Relaxed structures: SnSi2CGe2

Biaxial strain was applied to SnSi2CGe2 in the (001) plane. Positive strain is tensile. Indices refer to the conventional cell of the ordered crystal (Imm2). The atoms and the rest of the lattice relaxed, so that the only stress is the imposed one.

SnSi2CGe2 (Imm2), -1.2% biaxial strain in the (001) plane, relaxed in PBEsol (VASP):
{"group": "Imm2", "cell": {"a": 3.573, "b": 3.79, "c": 16.643}, "sites": [["C", "2a", 0, 0, 0.7634], ["Ge", "2a", 0, 0, 0.0771], ["Ge", "2a", 0, 0, 0.4045], ["Si", "2b", 0, 0.5, 0.3195], ["Si", "2b", 0, 0.5, 0.9948], ["Sn", "2b", 0, 0.5, 0.6908]]}

SnSi2CGe2 (Imm2), +1.2% biaxial strain in the (001) plane, relaxed in PBEsol (VASP):
{"group": "Imm2", "cell": {"a": 3.659, "b": 3.883, "c": 16.271}, "sites": [["C", "2a", 0, 0, 0.7635], ["Ge", "2a", 0, 0, 0.0775], ["Ge", "2a", 0, 0, 0.4041], ["Si", "2b", 0, 0.5, 0.3194], ["Si", "2b", 0, 0.5, 0.9948], ["Sn", "2b", 0, 0.5, 0.6907]]}

SnSi2CGe2 (Imm2), +2.4% biaxial strain in the (001) plane, relaxed in PBEsol (VASP):
{"group": "Imm2", "cell": {"a": 3.703, "b": 3.929, "c": 16.089}, "sites": [["C", "2a", 0, 0, 0.7637], ["Ge", "2a", 0, 0, 0.0776], ["Ge", "2a", 0, 0, 0.4037], ["Si", "2b", 0, 0.5, 0.3194], ["Si", "2b", 0, 0.5, 0.9947], ["Sn", "2b", 0, 0.5, 0.6909]]}

SnSi2CGe2 (Imm2), +2.4% biaxial strain in the (001) plane, other dimensions held, relaxed in PBEsol (VASP):
{"group": "Imm2", "cell": {"a": 3.703, "b": 3.929, "c": 16.448}, "sites": [["C", "2a", 0, 0, 0.7635], ["Ge", "2a", 0, 0, 0.0776], ["Ge", "2a", 0, 0, 0.4042], ["Si", "2b", 0, 0.5, 0.3196], ["Si", "2b", 0, 0.5, 0.9946], ["Sn", "2b", 0, 0.5, 0.6905]]}
